Relaxed structures: LuAuAl

In LuAuAl, every Lu atom was replaced by Mg, Sc, Y or Er. Each began in the structure of LuAuAl, and the atoms and the lattice relaxed within its symmetry.

LuAuAl (F-43m), relaxed in PBE (VASP):
{"group": "F-43m", "cell": {"a": 6.518}, "sites": [["Al", "4a", 0, 0, 0], ["Au", "4d", 0.25, 0.25, 0.75], ["Lu", "4b", 0, 0, 0.5]]}

LuAuAl (F-43m), relaxed in PBEsol (GPAW):
{"group": "F-43m", "cell": {"a": 6.433}, "sites": [["Al", "4a", 0, 0, 0], ["Au", "4d", 0.25, 0.25, 0.75], ["Lu", "4b", 0, 0, 0.5]]}

LuAuAl (F-43m), relaxed in r2SCAN (VASP):
{"group": "F-43m", "cell": {"a": 6.475}, "sites": [["Al", "4a", 0, 0, 0], ["Au", "4d", 0.25, 0.25, 0.75], ["Lu", "4b", 0, 0, 0.5]]}

ScAuAl (F-43m), relaxed in r2SCAN (VASP):
{"group": "F-43m", "cell": {"a": 6.305}, "sites": [["Al", "4a", 0, 0, 0], ["Au", "4d", 0.25, 0.25, 0.75], ["Sc", "4b", 0, 0, 0.5]]}

YAuAl (F-43m), relaxed in PBEsol (GPAW):
{"group": "F-43m", "cell": {"a": 6.527}, "sites": [["Al", "4a", 0, 0, 0], ["Au", "4d", 0.25, 0.25, 0.75], ["Y", "4b", 0, 0, 0.5]]}

YAuAl (F-43m), relaxed in r2SCAN (VASP):
{"group": "F-43m", "cell": {"a": 6.579}, "sites": [["Al", "4a", 0, 0, 0], ["Au", "4d", 0.25, 0.25, 0.75], ["Y", "4b", 0, 0, 0.5]]}

ErAuAl (F-43m), spin-polarized, relaxed in r2SCAN (VASP) (doubtful):
{"group": "F-43m", "cell": {"a": 6.541}, "sites": [["Al", "4a", 0, 0, 0], ["Au", "4d", 0.25, 0.25, 0.75], ["Er", "4b", 0, 0, 0.5]]}

MgAuAl (F-43m), held on the lattice of LuAuAl, relaxed in PBE (VASP):
{"group": "F-43m", "cell": {"a": 6.518}, "sites": [["Al", "4a", 0, 0, 0], ["Au", "4d", 0.25, 0.25, 0.75], ["Mg", "4b", 0, 0, 0.5]]}

MgAuAl (F-43m), held on the lattice of LuAuAl, relaxed in r2SCAN (VASP):
{"group": "F-43m", "cell": {"a": 6.475}, "sites": [["Al", "4a", 0, 0, 0], ["Au", "4d", 0.25, 0.25, 0.75], ["Mg", "4b", 0, 0, 0.5]]}
